Relaxed structures: Rb2InBiBr6

In Rb2InBiBr6, one Rb atom in 6 (site 1 of 2) was replaced by Sr or Ba. All runs used one cell of 30 atoms, in which the atoms and the lattice relaxed.

Rb2InBiBr6 (R3), relaxed in r2SCAN (VASP):
{"group": "R3", "cell": {"a": 8.286, "c": 20.28}, "sites": [["Bi", "3a", 0, 0, 0.2867], ["Br", "9b", 0.0296, 0.6046, 0.0385], ["Br", "9b", 0.0868, 0.3444, 0.8763], ["In", "3a", 0, 0, 0.7829], ["Rb", "3a", 0, 0, 0.0033], ["Rb", "3a", 0, 0, 0.5098]]}

Sr substituting for Rb (site 1 of 2) in Rb2InBiBr6 (R3), 1 in 6, spin-polarized, relaxed in r2SCAN (VASP):
30
Lattice="4.0291 6.9786 0 4.0291 -6.9786 0 0 0 -21.3242" pbc="T T T"
Br 4.863 -4.515 -20.075
Br 1.717 -1.954 -20.075
Br 5.508 -0.51 -20.075
In 4.029 2.326 -18.963
Rb 4.029 -2.326 -17.237
Br 2.372 0.68 -16.792
Br 6.283 1.714 -16.792
Br 3.432 4.584 -16.792
Bi 0 0 -15.332
Rb 4.029 2.326 -14.114
Br 4.613 -4.773 -13.561
Br 1.618 -1.609 -13.561
Br 5.856 -0.597 -13.561
In 4.029 -2.326 -11.763
Rb 0 0 -10.766
Br 3.344 0.075 -9.821
Br 6.321 2.859 -9.821
Br 2.422 4.045 -9.821
Bi 4.029 2.326 -8.158
Rb 4.029 -2.326 -7.314
Br 5.577 0.624 -6.415
Br 1.781 1.837 -6.415
Br 4.729 4.517 -6.415
In 0 0 -4.569
Rb 4.029 2.326 -3.715
Br 3.242 -4.714 -2.432
Br 6.491 -1.814 -2.432
Br 2.354 -0.45 -2.432
Bi 4.029 -2.326 -0.635
Sr 0 0 -0.4

Sr substituting for Rb (site 1 of 2) in Rb2InBiBr6 (R3), 1 in 6, spin-polarized, relaxed in PBEsol (VASP):
30
Lattice="3.9681 6.873 0 3.9681 -6.873 0 0 0 -21.2018" pbc="T T T"
Br 4.924 -4.41 -20.086
Br 1.655 -2.059 -20.086
Br 5.325 -0.404 -20.086
In 3.968 2.291 -18.76
Rb 3.968 -2.291 -17.165
Br 2.328 0.67 -16.742
Br 6.192 1.681 -16.742
Br 3.384 4.522 -16.742
Bi 0 0 -15.19
Rb 3.968 2.291 -14.086
Br 4.531 -4.677 -13.445
Br 1.621 -1.586 -13.445
Br 5.753 -0.611 -13.445
In 3.968 -2.291 -11.637
Rb 0 0 -10.698
Br 3.334 0.048 -9.763
Br 6.228 2.863 -9.763
Br 2.343 3.962 -9.763
Bi 3.968 2.291 -8.082
Rb 3.968 -2.291 -7.251
Br 5.533 0.623 -6.282
Br 1.742 1.77 -6.282
Br 4.63 4.48 -6.282
In 0 0 -4.578
Rb 3.968 2.291 -3.688
Br 3.236 -4.596 -2.406
Br 6.331 -1.772 -2.406
Br 2.337 -0.504 -2.406
Bi 3.968 -2.291 -0.686
Sr 0 0 -0.423

Ba substituting for Rb (site 1 of 2) in Rb2InBiBr6 (R3), 1 in 6, spin-polarized, relaxed in r2SCAN (VASP):
30
Lattice="4.0664 7.0433 0 4.0664 -7.0433 0 0 0 -21.2956" pbc="T T T"
Br 5.152 -4.402 -20.117
Br 1.744 -2.261 -20.117
Br 5.303 -0.38 -20.117
In 4.066 2.348 -18.781
Rb 4.066 -2.348 -17.312
Br 2.367 0.621 -16.704
Br 6.412 1.739 -16.704
Br 3.421 4.683 -16.704
Bi 0 0 -15.199
Rb 4.066 2.348 -14.074
Br 4.714 -4.85 -13.438
Br 1.576 -1.657 -13.438
Br 5.91 -0.536 -13.438
In 4.066 -2.348 -11.741
Rb 0 0 -10.642
Br 3.383 0.082 -9.797
Br 6.37 2.889 -9.797
Br 2.446 4.072 -9.797
Bi 4.066 2.348 -8.164
Rb 4.066 -2.348 -7.291
Br 5.615 0.633 -6.429
Br 1.807 1.864 -6.429
Br 4.777 4.546 -6.429
In 0 0 -4.638
Rb 4.066 2.348 -3.735
Br 3.312 -4.71 -2.564
Br 6.489 -1.82 -2.564
Br 2.398 -0.513 -2.564
Bi 4.066 -2.348 -0.752
Ba 0 0 -0.347

Ba substituting for Rb (site 1 of 2) in Rb2InBiBr6 (R3), 1 in 6, spin-polarized, relaxed in PBEsol (VASP):
30
Lattice="4.0029 6.9332 0 4.0029 -6.9332 0 0 0 -21.1253" pbc="T T T"
Br 5.2 -4.28 -20.074
Br 1.699 -2.364 -20.074
Br 5.109 -0.29 -20.074
In 4.003 2.311 -18.577
Rb 4.003 -2.311 -17.202
Br 2.323 0.625 -16.643
Br 6.303 1.699 -16.643
Br 3.383 4.609 -16.643
Bi 0 0 -15.062
Rb 4.003 2.311 -14.025
Br 4.62 -4.742 -13.32
Br 1.589 -1.63 -13.32
Br 5.8 -0.561 -13.32
In 4.003 -2.311 -11.599
Rb 0 0 -10.58
Br 3.362 0.052 -9.709
Br 6.28 2.885 -9.709
Br 2.367 3.996 -9.709
Bi 4.003 2.311 -8.064
Rb 4.003 -2.311 -7.212
Br 5.564 0.631 -6.286
Br 1.768 1.799 -6.286
Br 4.677 4.503 -6.286
In 0 0 -4.592
Rb 4.003 2.311 -3.682
Br 3.301 -4.631 -2.497
Br 6.363 -1.759 -2.497
Br 2.345 -0.543 -2.497
Bi 4.003 -2.311 -0.786
Ba 0 0 -0.3
